Relaxed structures: Pt3NiSi4

Biaxial strain was applied to Pt3NiSi4 in the (001) plane. Positive strain is tensile. Indices refer to the conventional cell of the ordered crystal (Cmc21). The atoms and the rest of the lattice relaxed, so that the only stress is the imposed one.

Pt3NiSi4 (Cmc21), -1% biaxial strain in the (001) plane, relaxed in PBEsol (VASP):
{"group": "Cmc2_1", "cell": {"a": 6.982, "b": 11.626, "c": 5.529}, "sites": [["Ni", "4a", 0, 0.2802, 0.9976], ["Pt", "4a", 0, 0.2263, 0.5008], ["Pt", "8b", 0.2486, 0.4673, 0.9999], ["Si", "4a", 0, 0.0936, 0.8378], ["Si", "4a", 0, 0.416, 0.3102], ["Si", "8b", 0.2402, 0.1701, 0.1768]]}

Pt3NiSi4 (Cmc21), -2% biaxial strain in the (001) plane, relaxed in PBEsol (VASP):
{"group": "Cmc2_1", "cell": {"a": 6.912, "b": 11.508, "c": 5.582}, "sites": [["Ni", "4a", 0, 0.2805, 0.0031], ["Pt", "4a", 0, 0.226, 0.4992], ["Pt", "8b", 0.2481, 0.467, 0.9995], ["Si", "4a", 0, 0.0938, 0.1623], ["Si", "4a", 0, 0.4155, 0.6896], ["Si", "8b", 0.2398, 0.1697, 0.8235]]}

Pt3NiSi4 (Cmc21), -3% biaxial strain in the (001) plane, relaxed in PBEsol (VASP):
{"group": "Cmc2_1", "cell": {"a": 6.841, "b": 11.391, "c": 5.643}, "sites": [["Ni", "4a", 0, 0.2805, 0.9961], ["Pt", "4a", 0, 0.2259, 0.5009], ["Pt", "8b", 0.2475, 0.4668, 0.0012], ["Si", "4a", 0, 0.0939, 0.8374], ["Si", "4a", 0, 0.4151, 0.3102], ["Si", "8b", 0.2393, 0.1692, 0.1765]]}

Pt3NiSi4 (Cmc21), -3% biaxial strain in the (001) plane, other dimensions held, relaxed in PBEsol (VASP):
{"group": "Cmc2_1", "cell": {"a": 6.841, "b": 11.391, "c": 5.477}, "sites": [["Ni", "4a", 0, 0.2818, 0.993], ["Pt", "4a", 0, 0.2253, 0.4982], ["Pt", "8b", 0.2486, 0.4666, 0.0035], ["Si", "4a", 0, 0.094, 0.8396], ["Si", "4a", 0, 0.4156, 0.3125], ["Si", "8b", 0.2396, 0.1702, 0.1749]]}
